Relaxed structures: V3Re

In V3Re, a fraction x of the Re atoms was replaced by Ti. Every composition used one cell of 12 atoms with 3 of these sites, and the atoms and the lattice relaxed.

V3Re (Cmmm), relaxed in PBEsol:
{"group": "Cmmm", "cell": {"a": 4.205, "b": 4.211, "c": 5.967}, "sites": [["Re", "2d", 0, 0, 0.5], ["V", "2a", 0, 0, 0], ["V", "4l", 0, 0.5, 0.2478]]}

V3Re (Cmmm), relaxed in r2SCAN:
{"group": "Cmmm", "cell": {"a": 4.229, "b": 4.235, "c": 6.016}, "sites": [["Re", "2d", 0, 0, 0.5], ["V", "2a", 0, 0, 0], ["V", "4l", 0, 0.5, 0.2493]]}

V3Re (Cmmm), relaxed in HSE06:
{"group": "Cmmm", "cell": {"a": 4.203, "b": 4.21, "c": 6.003}, "sites": [["Re", "2d", 0, 0, 0.5], ["V", "2a", 0, 0, 0], ["V", "4l", 0, 0.5, 0.2493]]}

V9TiRe2 (Cmmm), relaxed in r2SCAN:
{"group": "Cmmm", "cell": {"a": 4.289, "b": 12.734, "c": 5.993}, "sites": [["Re", "4j", 0, 0.3352, 0.5], ["Ti", "2d", 0, 0, 0.5], ["V", "2a", 0, 0, 0], ["V", "4i", 0, 0.3333, 0], ["V", "4l", 0, 0.5, 0.2444], ["V", "8n", 0, 0.1697, 0.246]]}

V9TiRe2 (Cmmm), relaxed in HSE06:
{"group": "Cmmm", "cell": {"a": 4.29, "b": 12.631, "c": 5.958}, "sites": [["Re", "4j", 0, 0.3357, 0.5], ["Ti", "2d", 0, 0, 0.5], ["V", "2a", 0, 0, 0], ["V", "4i", 0, 0.3327, 0], ["V", "4l", 0, 0.5, 0.2427], ["V", "8n", 0, 0.17, 0.2449]]}

V9Ti2Re (Cmmm), relaxed in HSE06:
{"group": "Cmmm", "cell": {"a": 4.202, "b": 13.07, "c": 6.011}, "sites": [["Re", "2d", 0, 0, 0.5], ["Ti", "4j", 0, 0.3263, 0.5], ["V", "2a", 0, 0, 0], ["V", "4i", 0, 0.3323, 0], ["V", "4l", 0, 0.5, 0.2454], ["V", "8n", 0, 0.157, 0.2321]]}

V3Ti (Cmmm), relaxed in PBEsol:
{"group": "Cmmm", "cell": {"a": 4.228, "b": 4.246, "c": 6.172}, "sites": [["Ti", "2d", 0, 0, 0.5], ["V", "2a", 0, 0, 0], ["V", "4l", 0, 0.5, 0.2261]]}

V3Ti (Cmmm), relaxed in r2SCAN:
{"group": "Cmmm", "cell": {"a": 4.265, "b": 4.278, "c": 6.239}, "sites": [["Ti", "2d", 0, 0, 0.5], ["V", "2a", 0, 0, 0], ["V", "4l", 0, 0.5, 0.224]]}

V3Ti (Cmmm), relaxed in HSE06:
{"group": "Cmmm", "cell": {"a": 4.203, "b": 4.317, "c": 6.211}, "sites": [["Ti", "2d", 0, 0, 0.5], ["V", "2a", 0, 0, 0], ["V", "4l", 0, 0.5, 0.2188]]}
